Relaxed structures: Mg2Ni3B

One point defect at a time was put into Mg2Ni3B: Ni vacancy; Mg-on-Ni antisite; B interstitial. The perfect cell has 24 atoms. Its lattice was held, and the atoms relaxed.

Mg2Ni3B (R-3m), relaxed in r2SCAN:
{"group": "R-3m", "cell": {"a": 4.835, "c": 10.224}, "sites": [["B", "3a", 0, 0, 0], ["Mg", "6c", 0, 0, 0.3737], ["Ni", "9d", 0, 0.5, 0.5]]}

Mg2Ni3B (R-3m), relaxed in r2SCAN+rVV10:
{"group": "R-3m", "cell": {"a": 4.823, "c": 10.204}, "sites": [["B", "3a", 0, 0, 0], ["Mg", "6c", 0, 0, 0.3738], ["Ni", "9d", 0, 0.5, 0.5]]}

A neutral Ni vacancy in Mg2Ni3B (R-3m), 24-atom cell, relaxed in r2SCAN:
{"group": "C2/m", "cell": {"a": 8.811, "b": 9.671, "c": 6.541, "beta": 97.92}, "sites": [["B", "4h", 0, 0.2505, 0.5], ["B", "4i", 0.2388, 0, 0.0117], ["Mg", "4i", 0.1186, 0.5, 0.3607], ["Mg", "4i", 0.1241, 0, 0.3797], ["Mg", "8j", 0.1259, 0.2491, 0.126], ["Ni", "2a", 0, 0, 0], ["Ni", "4f", 0.25, 0.25, 0.5], ["Ni", "8j", 0.1265, 0.1257, 0.7542], ["Ni", "8j", 0.1305, 0.3778, 0.7582]]}

A neutral Ni vacancy in Mg2Ni3B (R-3m), 24-atom cell, relaxed in PBEsol:
{"group": "C2/m", "cell": {"a": 8.792, "b": 9.65, "c": 6.528, "beta": 97.92}, "sites": [["B", "4h", 0, 0.2509, 0.5], ["B", "4i", 0.2385, 0, 0.0106], ["Mg", "4i", 0.1189, 0.5, 0.3599], ["Mg", "4i", 0.1245, 0, 0.3794], ["Mg", "8j", 0.1259, 0.2495, 0.1258], ["Ni", "2a", 0, 0, 0], ["Ni", "4f", 0.25, 0.25, 0.5], ["Ni", "8j", 0.126, 0.1258, 0.7536], ["Ni", "8j", 0.1302, 0.3777, 0.7581]]}

A neutral Ni vacancy in Mg2Ni3B (R-3m), 24-atom cell, relaxed in r2SCAN+rVV10:
{"group": "C2/m", "cell": {"a": 8.791, "b": 9.645, "c": 6.525, "beta": 97.89}, "sites": [["B", "4h", 0, 0.2506, 0.5], ["B", "4i", 0.2392, 0, 0.0109], ["Mg", "4i", 0.1188, 0.5, 0.3607], ["Mg", "4i", 0.1242, 0, 0.3797], ["Mg", "8j", 0.1258, 0.2492, 0.1259], ["Ni", "2a", 0, 0, 0], ["Ni", "4f", 0.25, 0.25, 0.5], ["Ni", "8j", 0.1265, 0.1257, 0.7541], ["Ni", "8j", 0.1303, 0.3777, 0.7583]]}

A neutral Mg-on-Ni antisite in Mg2Ni3B (R-3m), 24-atom cell, relaxed in r2SCAN:
{"group": "C2/m", "cell": {"a": 8.811, "b": 9.671, "c": 6.541, "beta": 97.92}, "sites": [["B", "4h", 0, 0.246, 0.5], ["B", "4i", 0.2316, 0, 0.0203], ["Mg", "2b", 0, 0.5, 0], ["Mg", "4i", 0.1177, 0, 0.3769], ["Mg", "4i", 0.1253, 0.5, 0.3921], ["Mg", "8j", 0.1268, 0.2398, 0.1296], ["Ni", "2a", 0, 0, 0], ["Ni", "4f", 0.25, 0.25, 0.5], ["Ni", "8j", 0.1242, 0.3739, 0.7487], ["Ni", "8j", 0.1304, 0.1243, 0.7535]]}

A neutral Mg-on-Ni antisite in Mg2Ni3B (R-3m), 24-atom cell, relaxed in PBEsol:
{"group": "C2/m", "cell": {"a": 8.792, "b": 9.65, "c": 6.528, "beta": 97.92}, "sites": [["B", "4h", 0, 0.2466, 0.5], ["B", "4i", 0.2316, 0, 0.0188], ["Mg", "2b", 0, 0.5, 0], ["Mg", "4i", 0.118, 0, 0.3769], ["Mg", "4i", 0.1254, 0.5, 0.3916], ["Mg", "8j", 0.1268, 0.24, 0.1294], ["Ni", "2a", 0, 0, 0], ["Ni", "4f", 0.25, 0.25, 0.5], ["Ni", "8j", 0.1244, 0.374, 0.7485], ["Ni", "8j", 0.1302, 0.1244, 0.7534]]}

A neutral Mg-on-Ni antisite in Mg2Ni3B (R-3m), 24-atom cell, relaxed in r2SCAN+rVV10:
{"group": "C2/m", "cell": {"a": 8.791, "b": 9.645, "c": 6.525, "beta": 97.89}, "sites": [["B", "4h", 0, 0.246, 0.5], ["B", "4i", 0.2319, 0, 0.0201], ["Mg", "2b", 0, 0.5, 0], ["Mg", "4i", 0.1179, 0, 0.377], ["Mg", "4i", 0.1253, 0.5, 0.3919], ["Mg", "8j", 0.1267, 0.2399, 0.1296], ["Ni", "2a", 0, 0, 0], ["Ni", "4f", 0.25, 0.25, 0.5], ["Ni", "8j", 0.1242, 0.3738, 0.7487], ["Ni", "8j", 0.1304, 0.1243, 0.7535]]}

A neutral B interstitial in Mg2Ni3B (R-3m), 24-atom cell, relaxed in r2SCAN:
25
Lattice="4.8354 -2.7917 3.4081 0 5.5834 3.4081 -4.8354 -2.7917 3.4081" pbc="T T T"
Ni 1.093 0.678 1.62
Ni -0.097 -1.465 1.928
Mg -2.46 -1.347 3.001
Mg 2.267 -1.347 3.001
Mg -0.097 3.006 2.967
B 4.739 -2.736 3.391
B 2.321 1.452 3.391
Mg -0.097 0.241 3.792
B -0.097 -2.068 3.887
Ni -1.398 2.11 4.881
Ni 1.205 2.11 4.881
Ni 3.549 -2.114 5.029
Ni -2.635 0.056 5.096
Ni 2.441 0.056 5.096
Ni 3.549 2.225 5.163
Ni -1.398 -1.998 5.31
Ni 1.205 -1.998 5.31
B -0.097 2.179 6.304
Mg -0.097 -0.129 6.399
B 2.321 -1.34 6.799
Mg -0.097 -2.895 7.224
Mg -2.46 1.459 7.19
Mg 2.267 1.459 7.19
Ni -0.097 1.577 8.264
Ni 1.093 -0.566 8.571

A neutral B interstitial in Mg2Ni3B (R-3m), 24-atom cell, relaxed in PBEsol:
25
Lattice="4.8252 -2.7858 3.4008 0 5.5717 3.4008 -4.8252 -2.7858 3.4008" pbc="T T T"
Ni 1.092 0.678 1.621
Ni -0.097 -1.457 1.918
Mg -2.453 -1.348 2.995
Mg 2.26 -1.348 2.995
Mg -0.097 3.003 2.958
B 4.729 -2.73 3.384
B 2.315 1.449 3.383
Mg -0.097 0.241 3.787
B -0.097 -2.064 3.879
Ni -1.395 2.109 4.869
Ni 1.202 2.109 4.869
Ni 3.54 -2.108 5.022
Ni -2.623 0.056 5.085
Ni 2.43 0.056 5.085
Ni 3.54 2.219 5.147
Ni -1.395 -1.998 5.301
Ni 1.202 -1.998 5.301
B -0.097 2.176 6.291
Mg -0.097 -0.13 6.382
B 2.317 -1.337 6.784
Mg -0.097 -2.891 7.211
Mg -2.453 1.459 7.175
Mg 2.26 1.459 7.175
Ni -0.097 1.568 8.252
Ni 1.092 -0.567 8.548

A neutral B interstitial in Mg2Ni3B (R-3m), 24-atom cell, relaxed in r2SCAN+rVV10:
{"group": "C2/m", "cell": {"a": 8.791, "b": 9.645, "c": 6.525, "beta": 97.89}, "sites": [["B", "2c", 0, 0, 0.5], ["B", "4e", 0.25, 0.25, 0], ["B", "4i", 0.0077, 0.5, 0.6285], ["Mg", "4i", 0.1156, 0, 0.1439], ["Mg", "4i", 0.1385, 0.5, 0.1049], ["Mg", "8j", 0.1211, 0.2555, 0.3726], ["Ni", "4g", 0, 0.238, 0], ["Ni", "4i", 0.22, 0.5, 0.4915], ["Ni", "8j", 0.1232, 0.1231, 0.7352], ["Ni", "8j", 0.1437, 0.3656, 0.7752]]}
